Monoclinic Rb2Li2SeS from first principles

This crystal was modelled from RbLiSe (P4/nmm) by making a 2 + 2 superlattice of Se and S (100) planes (on the ordered crystal's own axes).

VASP relaxed the cell in r2SCAN, with PBE PAW potentials (Li_sv, S, Se, Rb_sv), a 520 eV cutoff, Gaussian smearing of 0.02 eV. That geometry also served for the hybrid HSE06@PBE (GPAW). A copy was also relaxed with PBEsol (GPAW) and the machine-learned potential PET-OMat-S.

Computing times, on virtual CPUs of a shared server
Method | k-points | One run
r2SCAN (VASP) | 6×4×3 | not given
r2SCAN (GPAW) | 6×4×3 | 2.8 min on 4 CPUs
PBEsol (GPAW) | 6×4×3 | 99 s on 2 CPUs
SCAN (GPAW) | 6×4×3 | 1.7 min on 6 CPUs
HSE06@PBE (GPAW) | 4×2×2 | 2.2 min on 2 CPUs
PET-OMat-S | n/a | under 1 s on 1 CPU
One run is the wall time to compute the 12-atom cell from scratch, at fixed geometry with those k-points, plus any analysis of its bands, orbitals and charges, which differs between methods.

The formation energy's elemental references include the S8 molecule.

The crystal is monoclinic (P21/m). Its primitive cell in extended XYZ format, in Å:
12
Lattice="4.5026 0 0 0 7.4007 -0.0012 0 -0.0015 9.0096" pbc="T T T"
Li 0 7.401 0.087
Li 0 0 4.426
Li 2.251 7.399 2.33
Li 2.251 -0.001 6.669
S 0 6.125 2.271
S 2.251 1.274 4.485
Se 0 6.044 6.736
Se 2.251 1.355 0.021
Rb 2.251 4.916 0.054
Rb 2.251 4.846 4.445
Rb 0 2.553 2.311
Rb 0 2.483 6.703

Property | r2SCAN | HSE06@PBE | PBEsol | PET-OMat-S
Band gap (eV) | 3.17 | 3.47 | 2.57 | n/a
Formation energy (eV/atom) | −1.400 | n/a | −1.211 | −1.192
Volume per atom (Å³) | 25.02 | n/a | 24.39 | 25.70
Bulk modulus (GPa) | n/a | n/a | n/a | 22
Harmonic-mean electron mass (m_e) | 0.320 | n/a | 0.280 | n/a
Harmonic-mean hole mass (m_e) | 1.11 | n/a | 0.99 | n/a

In r2SCAN the gap is indirect; the valence edge is mainly Se p and S p.

At 0 K, PET-OMat-S finds no imaginary vibration in a supercell of 48 atoms.